Trigonal Ge2Ga2Te5 from first principles

Ge2Ga2Te5 was built from Ge2Bi2Te5 (R3m) by replacing Bi by Ga.

How was it computed?
rev-vdW-DF2: plane-wave DFT (VASP), gave the structure

Computing times, on virtual CPUs of a shared server
Method | k-points | One run
rev-vdW-DF2 (VASP) | 9×9×9 | 3.1 min on 16 CPUs
r2SCAN+rVV10 (VASP) | 9×9×9 | 14 min on 6 CPUs
One run is the wall time to compute the 9-atom cell from scratch, at fixed geometry with those k-points, plus any analysis of its bands, orbitals and charges, which differs between methods.

The density of states is a broadened average over interpolated bands, and can be 20% or more from the value at the Fermi level itself.

Where are the atoms?
The crystal is trigonal (R3m). Its primitive cell in extended XYZ format, in Å:
9
Lattice="2.045 3.5421 0 -2.045 3.5421 0 0 -2.3614 16.988" pbc="T T T"
Ge 0 4.723 12.401
Ge 0 2.361 8.588
Te 0 2.361 3.308
Te 0 0 10.14
Te 0 4.723 6.556
Te 0 4.723 16.938
Te 0 2.361 13.892
Ga 0 0 4.976
Ga 0 4.723 1.345

What does the calculation predict?
Formation energy (eV/atom): rev-vdW-DF2 gives −0.153
Volume per atom (Å³): rev-vdW-DF2 gives 27.35
Density of states at E_F (states/eV per atom): rev-vdW-DF2 gives 0.30

It has no band gap in rev-vdW-DF2, and the states at the Fermi level are mainly Te p.